Relaxed structures: KCl

Hydrostatic pressure was applied to KCl. The atoms and the lattice relaxed at each pressure.

KCl (Fm-3m), at 1 GPa, relaxed in r2SCAN (VASP):
{"group": "Fm-3m", "cell": {"a": 6.193}, "sites": [["Cl", "4b", 0, 0, 0.5], ["K", "4a", 0, 0, 0]]}

KCl (Fm-3m), at 1 GPa, relaxed in PBE (Quantum ESPRESSO):
{"group": "Fm-3m", "cell": {"a": 6.263}, "sites": [["Cl", "4b", 0, 0, 0.5], ["K", "4a", 0, 0, 0]]}

KCl (Fm-3m), at 2 GPa, relaxed in r2SCAN (VASP):
{"group": "Fm-3m", "cell": {"a": 6.116}, "sites": [["Cl", "4b", 0, 0, 0.5], ["K", "4a", 0, 0, 0]]}

KCl (Fm-3m), at 2 GPa, relaxed in PBE (Quantum ESPRESSO):
{"group": "Fm-3m", "cell": {"a": 6.175}, "sites": [["Cl", "4b", 0, 0, 0.5], ["K", "4a", 0, 0, 0]]}

KCl (Fm-3m), at 3 GPa, relaxed in r2SCAN (VASP):
{"group": "Fm-3m", "cell": {"a": 6.051}, "sites": [["Cl", "4b", 0, 0, 0.5], ["K", "4a", 0, 0, 0]]}

KCl (Fm-3m), at 3 GPa, relaxed in PBE (Quantum ESPRESSO):
{"group": "Fm-3m", "cell": {"a": 6.1}, "sites": [["Cl", "4b", 0, 0, 0.5], ["K", "4a", 0, 0, 0]]}

KCl (Fm-3m), at 4 GPa, relaxed in r2SCAN (VASP):
{"group": "Fm-3m", "cell": {"a": 5.994}, "sites": [["Cl", "4b", 0, 0, 0.5], ["K", "4a", 0, 0, 0]]}

KCl (Fm-3m), at 4 GPa, relaxed in PBE (Quantum ESPRESSO):
{"group": "Fm-3m", "cell": {"a": 6.037}, "sites": [["Cl", "4b", 0, 0, 0.5], ["K", "4a", 0, 0, 0]]}
